Relaxed structures: Pb3Sn2Se4Te

Shear strain was applied to Pb3Sn2Se4Te between [0001] and [1-100]. The strain is the decrease of the right angle between them, in hundredths of a radian. Only the atoms relaxed in the strained cells.

Pb3Sn2Se4Te (R3m), relaxed in optB88-vdW (VASP):
{"group": "R3m", "cell": {"a": 4.392, "c": 53.796}, "sites": [["Pb", "3a", 0, 0, 0.4033], ["Pb", "3a", 0, 0, 0.8027], ["Pb", "3a", 0, 0, 0.9951], ["Se", "3a", 0, 0, 0.1033], ["Se", "3a", 0, 0, 0.2958], ["Se", "3a", 0, 0, 0.503], ["Se", "3a", 0, 0, 0.8994], ["Sn", "3a", 0, 0, 0.2007], ["Sn", "3a", 0, 0, 0.5972], ["Te", "3a", 0, 0, 0.6995]]}

Pb3Sn2Se4Te (R3m), relaxed in HISS (our DFT code) (doubtful: the cell's symmetry or starting geometry may have kept it from a lower structure):
{"group": "R3m", "cell": {"a": 4.347, "c": 54.221}, "sites": [["Pb", "3a", 0, 0, 0.4013], ["Pb", "3a", 0, 0, 0.8008], ["Pb", "3a", 0, 0, 0.9935], ["Se", "3a", 0, 0, 0.1048], ["Se", "3a", 0, 0, 0.2976], ["Se", "3a", 0, 0, 0.5048], ["Se", "3a", 0, 0, 0.9014], ["Sn", "3a", 0, 0, 0.1992], ["Sn", "3a", 0, 0, 0.5958], ["Te", "3a", 0, 0, 0.7008]]}

Pb3Sn2Se4Te (R3m), relaxed in LDA (CP2K):
{"group": "R3m", "cell": {"a": 4.264, "c": 52.269}, "sites": [["Pb", "3a", 0, 0, 0.0049], ["Pb", "3a", 0, 0, 0.1978], ["Pb", "3a", 0, 0, 0.5968], ["Se", "3a", 0, 0, 0.1004], ["Se", "3a", 0, 0, 0.497], ["Se", "3a", 0, 0, 0.7038], ["Se", "3a", 0, 0, 0.8966], ["Sn", "3a", 0, 0, 0.4028], ["Sn", "3a", 0, 0, 0.7996], ["Te", "3a", 0, 0, 0.3002]]}

Pb3Sn2Se4Te (R3m), +2.25% shear strain between [0001] and [1-100], relaxed in r2SCAN (our DFT code):
{"group": "Cm", "cell": {"a": 7.569, "b": 4.369, "c": 18.111, "beta": 96.72}, "sites": [["Pb", "2a", 0.2944, 0.5, 0.405], ["Pb", "2a", 0.4006, 0, 0.2067], ["Pb", "2a", 0.4929, 0.5, 0.9828], ["Se", "2a", 0.0126, 0.5, 0.5122], ["Se", "2a", 0.1133, 0, 0.3124], ["Se", "2a", 0.3088, 0, 0.8903], ["Se", "2a", 0.4093, 0.5, 0.7015], ["Sn", "2a", 0.0784, 0.5, 0.7889], ["Sn", "2a", 0.1795, 0, 0.5996], ["Te", "2a", 0.2102, 0.5, 0.1007]]}

Pb3Sn2Se4Te (R3m), +2.25% shear strain between [0001] and [1-100], relaxed in PBEsol (our DFT code):
{"group": "Cm", "cell": {"a": 7.478, "b": 4.317, "c": 17.762, "beta": 96.78}, "sites": [["Pb", "2a", 0.302, 0.5, 0.4086], ["Pb", "2a", 0.4023, 0, 0.2099], ["Pb", "2a", 0.495, 0.5, 0.9847], ["Se", "2a", 0.0042, 0.5, 0.5102], ["Se", "2a", 0.1039, 0, 0.3102], ["Se", "2a", 0.2965, 0, 0.8862], ["Se", "2a", 0.4004, 0.5, 0.6983], ["Sn", "2a", 0.0958, 0.5, 0.7911], ["Sn", "2a", 0.1996, 0, 0.6027], ["Te", "2a", 0.2002, 0.5, 0.0981]]}

Pb3Sn2Se4Te (R3m), +2.25% shear strain between [0001] and [1-100], relaxed in HSE06 (our DFT code):
{"group": "Cm", "cell": {"a": 7.556, "b": 4.362, "c": 18.096, "beta": 96.71}, "sites": [["Pb", "2a", 0.2944, 0.5, 0.4049], ["Pb", "2a", 0.4005, 0, 0.2066], ["Pb", "2a", 0.4929, 0.5, 0.9832], ["Se", "2a", 0.0122, 0.5, 0.5118], ["Se", "2a", 0.1127, 0, 0.3119], ["Se", "2a", 0.3083, 0, 0.8906], ["Se", "2a", 0.409, 0.5, 0.7014], ["Sn", "2a", 0.0797, 0.5, 0.7893], ["Sn", "2a", 0.1808, 0, 0.5997], ["Te", "2a", 0.2097, 0.5, 0.1006]]}

Pb3Sn2Se4Te (R3m), +2.25% shear strain between [0001] and [1-100], relaxed in HISS (our DFT code):
{"group": "Cm", "cell": {"a": 7.528, "b": 4.346, "c": 18.192, "beta": 96.64}, "sites": [["Pb", "2a", 0.2928, 0.5, 0.4035], ["Pb", "2a", 0.4002, 0, 0.2055], ["Pb", "2a", 0.493, 0.5, 0.9827], ["Se", "2a", 0.0135, 0.5, 0.5122], ["Se", "2a", 0.1144, 0, 0.3126], ["Se", "2a", 0.3117, 0, 0.8922], ["Se", "2a", 0.4109, 0.5, 0.7024], ["Sn", "2a", 0.0757, 0.5, 0.7888], ["Sn", "2a", 0.1759, 0, 0.5986], ["Te", "2a", 0.2121, 0.5, 0.1016]]}

Pb3Sn2Se4Te (R3m), +2.25% shear strain between [0001] and [1-100], relaxed in LDA (CP2K):
{"group": "Cm", "cell": {"a": 7.385, "b": 4.263, "c": 17.541, "beta": 96.78}, "sites": [["Pb", "2a", 0.2979, 0.5, 0.4057], ["Pb", "2a", 0.4001, 0, 0.2085], ["Pb", "2a", 0.4929, 0.5, 0.9846], ["Se", "2a", 0.0073, 0.5, 0.5097], ["Se", "2a", 0.1075, 0, 0.3111], ["Se", "2a", 0.3012, 0, 0.8895], ["Se", "2a", 0.4042, 0.5, 0.6998], ["Sn", "2a", 0.0913, 0.5, 0.7908], ["Sn", "2a", 0.1938, 0, 0.6003], ["Te", "2a", 0.2038, 0.5, 0.1]]}

Pb3Sn2Se4Te (R3m), +4.5% shear strain between [0001] and [1-100], relaxed in r2SCAN (our DFT code):
{"group": "Cm", "cell": {"a": 7.57, "b": 4.369, "c": 18.058, "beta": 95.45}, "sites": [["Pb", "2a", 0.2924, 0.5, 0.404], ["Pb", "2a", 0.398, 0, 0.2058], ["Pb", "2a", 0.4927, 0.5, 0.9819], ["Se", "2a", 0.0132, 0.5, 0.5132], ["Se", "2a", 0.1137, 0, 0.3134], ["Se", "2a", 0.311, 0, 0.8915], ["Se", "2a", 0.4105, 0.5, 0.7025], ["Sn", "2a", 0.0781, 0.5, 0.7879], ["Sn", "2a", 0.1789, 0, 0.5985], ["Te", "2a", 0.2114, 0.5, 0.1014]]}

Pb3Sn2Se4Te (R3m), +4.5% shear strain between [0001] and [1-100], relaxed in PBEsol (our DFT code):
{"group": "Cm", "cell": {"a": 7.48, "b": 4.317, "c": 17.71, "beta": 95.51}, "sites": [["Pb", "2a", 0.2998, 0.5, 0.4079], ["Pb", "2a", 0.4, 0, 0.2091], ["Pb", "2a", 0.4946, 0.5, 0.9839], ["Se", "2a", 0.0064, 0.5, 0.511], ["Se", "2a", 0.1056, 0, 0.3109], ["Se", "2a", 0.2992, 0, 0.8869], ["Se", "2a", 0.4026, 0.5, 0.6991], ["Sn", "2a", 0.0931, 0.5, 0.7904], ["Sn", "2a", 0.1967, 0, 0.602], ["Te", "2a", 0.2021, 0.5, 0.0987]]}

Pb3Sn2Se4Te (R3m), +4.5% shear strain between [0001] and [1-100], relaxed in HSE06 (our DFT code):
{"group": "Cm", "cell": {"a": 7.557, "b": 4.362, "c": 18.043, "beta": 95.44}, "sites": [["Pb", "2a", 0.2924, 0.5, 0.4039], ["Pb", "2a", 0.3978, 0, 0.2057], ["Pb", "2a", 0.4926, 0.5, 0.9823], ["Se", "2a", 0.013, 0.5, 0.5128], ["Se", "2a", 0.1132, 0, 0.3129], ["Se", "2a", 0.3104, 0, 0.8916], ["Se", "2a", 0.4103, 0.5, 0.7024], ["Sn", "2a", 0.0793, 0.5, 0.7883], ["Sn", "2a", 0.1801, 0, 0.5987], ["Te", "2a", 0.2109, 0.5, 0.1013]]}

Pb3Sn2Se4Te (R3m), +4.5% shear strain between [0001] and [1-100], relaxed in HISS (our DFT code):
{"group": "Cm", "cell": {"a": 7.53, "b": 4.346, "c": 18.139, "beta": 95.37}, "sites": [["Pb", "2a", 0.291, 0.5, 0.4027], ["Pb", "2a", 0.3978, 0, 0.2048], ["Pb", "2a", 0.4928, 0.5, 0.982], ["Se", "2a", 0.0141, 0.5, 0.5131], ["Se", "2a", 0.1149, 0, 0.3134], ["Se", "2a", 0.3136, 0, 0.8931], ["Se", "2a", 0.412, 0.5, 0.7033], ["Sn", "2a", 0.0753, 0.5, 0.7878], ["Sn", "2a", 0.1752, 0, 0.5976], ["Te", "2a", 0.2133, 0.5, 0.1022]]}

Pb3Sn2Se4Te (R3m), +4.5% shear strain between [0001] and [1-100], relaxed in LDA (CP2K):
{"group": "Cm", "cell": {"a": 7.386, "b": 4.263, "c": 17.489, "beta": 95.51}, "sites": [["Pb", "2a", 0.2953, 0.5, 0.4046], ["Pb", "2a", 0.3977, 0, 0.2075], ["Pb", "2a", 0.4917, 0.5, 0.9836], ["Se", "2a", 0.0094, 0.5, 0.5107], ["Se", "2a", 0.1094, 0, 0.312], ["Se", "2a", 0.304, 0, 0.8906], ["Se", "2a", 0.4065, 0.5, 0.7009], ["Sn", "2a", 0.0889, 0.5, 0.7899], ["Sn", "2a", 0.191, 0, 0.5993], ["Te", "2a", 0.2061, 0.5, 0.1008]]}

Pb3Sn2Se4Te (R3m), +6.75% shear strain between [0001] and [1-100], relaxed in r2SCAN (our DFT code):
{"group": "Cm", "cell": {"a": 7.573, "b": 4.369, "c": 18.007, "beta": 94.17}, "sites": [["Pb", "2a", 0.2902, 0.5, 0.4031], ["Pb", "2a", 0.3952, 0, 0.205], ["Pb", "2a", 0.4927, 0.5, 0.9813], ["Se", "2a", 0.014, 0.5, 0.5139], ["Se", "2a", 0.1142, 0, 0.3141], ["Se", "2a", 0.3135, 0, 0.8925], ["Se", "2a", 0.4119, 0.5, 0.7033], ["Sn", "2a", 0.0774, 0.5, 0.7871], ["Sn", "2a", 0.178, 0, 0.5976], ["Te", "2a", 0.2129, 0.5, 0.1021]]}

Pb3Sn2Se4Te (R3m), +6.75% shear strain between [0001] and [1-100], relaxed in PBEsol (our DFT code):
{"group": "Cm", "cell": {"a": 7.482, "b": 4.317, "c": 17.659, "beta": 94.23}, "sites": [["Pb", "2a", 0.2963, 0.5, 0.4059], ["Pb", "2a", 0.3984, 0, 0.2074], ["Pb", "2a", 0.492, 0.5, 0.9823], ["Se", "2a", 0.0096, 0.5, 0.5128], ["Se", "2a", 0.1093, 0, 0.3126], ["Se", "2a", 0.3033, 0, 0.889], ["Se", "2a", 0.4059, 0.5, 0.7011], ["Sn", "2a", 0.0881, 0.5, 0.7887], ["Sn", "2a", 0.191, 0, 0.6002], ["Te", "2a", 0.2061, 0.5, 0.1001]]}

Pb3Sn2Se4Te (R3m), +6.75% shear strain between [0001] and [1-100], relaxed in optB88-vdW (VASP):
{"group": "Cm", "cell": {"a": 7.608, "b": 4.39, "c": 17.96, "beta": 94.23}, "sites": [["Pb", "2a", 0.2938, 0.5, 0.4046], ["Pb", "2a", 0.398, 0, 0.207], ["Pb", "2a", 0.4929, 0.5, 0.9827], ["Se", "2a", 0.0098, 0.5, 0.512], ["Se", "2a", 0.1104, 0, 0.3127], ["Se", "2a", 0.3075, 0, 0.891], ["Se", "2a", 0.4083, 0.5, 0.7018], ["Sn", "2a", 0.085, 0.5, 0.7886], ["Sn", "2a", 0.1855, 0, 0.5986], ["Te", "2a", 0.2089, 0.5, 0.1011]]}

Pb3Sn2Se4Te (R3m), +6.75% shear strain between [0001] and [1-100], relaxed in HSE06 (our DFT code):
{"group": "Cm", "cell": {"a": 7.56, "b": 4.362, "c": 17.992, "beta": 94.17}, "sites": [["Pb", "2a", 0.2902, 0.5, 0.403], ["Pb", "2a", 0.3954, 0, 0.2049], ["Pb", "2a", 0.4922, 0.5, 0.9816], ["Se", "2a", 0.0139, 0.5, 0.5137], ["Se", "2a", 0.1139, 0, 0.3137], ["Se", "2a", 0.3128, 0, 0.8927], ["Se", "2a", 0.4117, 0.5, 0.7033], ["Sn", "2a", 0.0785, 0.5, 0.7874], ["Sn", "2a", 0.1789, 0, 0.5978], ["Te", "2a", 0.2124, 0.5, 0.102]]}

Pb3Sn2Se4Te (R3m), +6.75% shear strain between [0001] and [1-100], relaxed in HISS (our DFT code):
{"group": "Cm", "cell": {"a": 7.532, "b": 4.346, "c": 18.088, "beta": 94.09}, "sites": [["Pb", "2a", 0.2886, 0.5, 0.4019], ["Pb", "2a", 0.3951, 0, 0.2043], ["Pb", "2a", 0.493, 0.5, 0.9816], ["Se", "2a", 0.0148, 0.5, 0.5137], ["Se", "2a", 0.1155, 0, 0.3141], ["Se", "2a", 0.3162, 0, 0.894], ["Se", "2a", 0.4132, 0.5, 0.7039], ["Sn", "2a", 0.0749, 0.5, 0.7871], ["Sn", "2a", 0.1742, 0, 0.5967], ["Te", "2a", 0.2146, 0.5, 0.1028]]}

Pb3Sn2Se4Te (R3m), +6.75% shear strain between [0001] and [1-100], relaxed in LDA (CP2K):
{"group": "Cm", "cell": {"a": 7.389, "b": 4.263, "c": 17.439, "beta": 94.23}, "sites": [["Pb", "2a", 0.293, 0.5, 0.4036], ["Pb", "2a", 0.3954, 0, 0.2065], ["Pb", "2a", 0.4902, 0.5, 0.9826], ["Se", "2a", 0.0114, 0.5, 0.5118], ["Se", "2a", 0.111, 0, 0.3129], ["Se", "2a", 0.3064, 0, 0.8916], ["Se", "2a", 0.4087, 0.5, 0.702], ["Sn", "2a", 0.0869, 0.5, 0.7889], ["Sn", "2a", 0.1889, 0, 0.5984], ["Te", "2a", 0.2082, 0.5, 0.1016]]}
